Relaxed structures: Fe2PI

In Fe2PI, every Fe atom was replaced by Mn or Co. Each began in the structure of Fe2PI, and the atoms and the lattice relaxed within its symmetry.

Co2PI (P-6m2), held on the lattice of Fe2PI, spin-polarized, relaxed in PBE (VASP):
{"group": "P-6m2", "cell": {"a": 3.571, "c": 6.332}, "sites": [["Co", "2g", 0, 0, 0.318], ["I", "1c", "1/3", "2/3", 0], ["P", "1f", "2/3", "1/3", 0.5]]}
